Relaxed structures: Mn6IrCo

One point defect at a time was put into Mn6IrCo: Mn vacancy (site 2 of 2); Co-on-Mn antisite (site 2 of 2). The perfect cell has 24 atoms. Its lattice was held, and the atoms relaxed.

A neutral Mn vacancy (site 2 of 2) in Mn6IrCo (P-6m2), 24-atom cell, relaxed in r2SCAN:
23
Lattice="-2.5205 4.3656 -3.9535 5.0409 0 -3.9535 -2.5205 -4.3656 -3.9535" pbc="T T T"
Mn 1.258 0.725 -9.834
Mn 1.188 -2.257 -7.917
Mn -2.5 0.134 -7.901
Mn -1.317 2.093 -7.885
Mn 1.328 2.138 -7.903
Co -0.053 0.013 -7.835
Mn 1.208 -3.646 -5.964
Ir -2.497 -1.401 -5.964
Mn 1.348 0.755 -5.962
Mn -1.247 -3.637 -5.935
Mn 0.02 -1.546 -5.898
Ir 2.504 -1.446 -5.93
Mn 3.761 0.776 -5.896
Ir -0.035 2.863 -5.896
Mn 2.527 2.899 -5.925
Mn -1.187 -2.219 -3.958
Co -0.038 0.04 -4.026
Mn -2.472 0.094 -3.976
Mn -1.366 2.098 -3.959
Mn 1.348 2.132 -3.954
Co -2.519 4.365 -3.954
Mn 2.549 0.1 -3.943
Mn 0.001 -1.452 -2.026

A neutral Mn vacancy (site 2 of 2) in Mn6IrCo (P-6m2), 24-atom cell, relaxed in PBEsol:
23
Lattice="-2.5113 4.3497 -3.9467 5.0226 0 -3.9467 -2.5113 -4.3497 -3.9467" pbc="T T T"
Mn 1.25 0.721 -9.833
Mn 1.186 -2.24 -7.899
Mn -2.489 0.118 -7.884
Mn -1.312 2.093 -7.875
Mn 1.318 2.129 -7.893
Co -0.043 0.008 -7.846
Mn -1.243 -3.623 -5.919
Mn 1.217 -3.632 -5.948
Mn 0.016 -1.521 -5.893
Ir -2.494 -1.405 -5.945
Ir 2.496 -1.441 -5.92
Mn 1.325 0.747 -5.947
Mn 3.754 0.762 -5.892
Ir -0.03 2.862 -5.895
Mn 2.516 2.888 -5.921
Co -0.029 0.033 -3.994
Mn -2.468 0.089 -3.965
Mn -1.346 2.097 -3.956
Mn -1.185 -2.206 -3.947
Co 5.021 0.001 -3.947
Mn 2.533 0.093 -3.941
Mn 1.334 2.13 -3.947
Mn 0.001 -1.443 -2.008

A neutral Co-on-Mn antisite (site 2 of 2) in Mn6IrCo (P-6m2), 24-atom cell, relaxed in r2SCAN:
24
Lattice="-2.5205 4.3656 -3.9535 5.0409 0 -3.9535 -2.5205 -4.3656 -3.9535" pbc="T T T"
Mn 1.177 -2.241 -7.909
Co -0.008 0.006 -7.901
Mn -2.509 0.106 -7.915
Mn -1.342 2.124 -7.913
Mn 1.34 2.14 -7.905
Mn -1.234 -3.616 -5.933
Mn 1.219 -3.624 -5.947
Mn 0.003 -1.505 -5.922
Ir 2.516 -1.453 -5.93
Ir -2.523 -1.435 -5.941
Mn -3.753 0.742 -5.92
Co -1.267 0.731 -5.93
Mn 1.305 0.75 -5.938
Mn 3.748 0.757 -5.914
Mn -2.519 2.879 -5.941
Ir -0.019 2.902 -5.919
Mn 2.515 2.877 -5.928
Mn -1.183 -2.231 -3.956
Co -0.009 0.004 -3.96
Mn 2.529 0.101 -3.952
Mn 1.346 2.133 -3.954
Co -2.517 4.363 -3.954
Mn -2.51 0.1 -3.948
Mn -1.346 2.119 -3.946

A neutral Co-on-Mn antisite (site 2 of 2) in Mn6IrCo (P-6m2), 24-atom cell, relaxed in PBEsol:
24
Lattice="-2.5113 4.3497 -3.9467 5.0226 0 -3.9467 -2.5113 -4.3497 -3.9467" pbc="T T T"
Mn 1.178 -2.228 -7.894
Co -0.007 0.004 -7.888
Mn -2.502 0.096 -7.9
Mn -1.331 2.12 -7.899
Mn 1.331 2.134 -7.895
Mn -1.235 -3.607 -5.922
Mn 1.223 -3.614 -5.933
Mn 0.002 -1.492 -5.914
Ir -2.514 -1.434 -5.928
Ir 2.507 -1.447 -5.92
Mn -3.748 0.735 -5.912
Co -1.263 0.729 -5.92
Mn 1.293 0.744 -5.926
Mn 3.742 0.748 -5.907
Mn -2.511 2.878 -5.929
Ir -0.015 2.894 -5.912
Mn 2.506 2.873 -5.918
Co -0.007 0.004 -3.952
Mn -1.182 -2.22 -3.946
Mn -2.501 0.093 -3.941
Mn 2.519 0.094 -3.946
Mn -1.334 2.119 -3.94
Mn 1.335 2.129 -3.947
Co -2.509 4.349 -3.947
